Tetragonal Ca7Sb3O2 from first principles

This crystal was derived from Sr7Bi3O2 (I4/mmm) by replacing Sr by Ca, then replacing Bi by Sb.

We optimised the atoms and lattice with plane-wave r2SCAN in our DFT code, keeping the symmetry. For comparison we relaxed it with the hybrid HSE06 (our DFT code), PBEsol (our DFT code) and the machine-learned potential MACE-MPA-0.

Computing times, on virtual CPUs of a shared AMD EPYC server
Method | k-points | One run
r2SCAN (our DFT code) | 6×6×6 | 66 s on 1 CPU
PBEsol (our DFT code) | 6×6×6 | 52 s on 1 CPU
r2SCAN (our DFT code, second run) | 6×6×6 | 46 s on 1 CPU
MS-PBEl (VASP) | 6×6×6 | not given
HSE06 (our DFT code) | 6×6×6 | 52 s on 12 CPUs
HISS (our DFT code) | 6×6×6 | 2.4 min on 12 CPUs
MACE-MPA-0 | n/a | under 1 s on 1 CPU
One run is the wall time to compute the 12-atom cell from scratch, at fixed geometry with those k-points, plus any analysis of its bands, orbitals and charges, which differs between methods.

HSE06 tends to make a metal's bands too wide and its moments too large, so a GGA is often nearer to measurement. The density of states is a broadened average over interpolated bands, and can be 20% or more from the value at the Fermi level itself.

{"space_group": "I4/mmm (No. 139)", "abc_angstrom": [4.698, 4.698, 26.349], "angles": [90, 90, 90], "sites": [["O", "4e", 0, 0, 0.089], ["Ca", "2a", 0, 0, 0], ["Ca", "4e", 0, 0, 0.2001], ["Ca", "8g", 0, 0.5, 0.0941], ["Sb", "2b", 0, 0, 0.5], ["Sb", "4e", 0, 0, 0.3207]]}

Property | r2SCAN | HSE06 | PBEsol | MACE-MPA-0
Formation energy (eV/atom) | −1.841 | −1.706 | −1.691 | −1.714
Volume per atom (Å³) | 24.23 | 24.38 | 23.55 | 25.23
Bulk modulus (GPa) | 52 | 49 | 52 | 39
Density of states within 0.4 eV of E_F (states/eV per atom) | 0.38 | 0.31 | 0.42 | n/a
Shear modulus (GPa) | 30 | n/a | 29 | 29
Debye temperature from elasticity (K) | 318 | n/a | 311 | 311
Highest phonon at Γ (cm⁻¹) | n/a | 330 | 333 | 275

It has no band gap in r2SCAN, and the states at the Fermi level are mainly Ca d. It has none in HSE06 or HISS either.

At 0 K, PBEsol finds no imaginary vibration at the zone centre.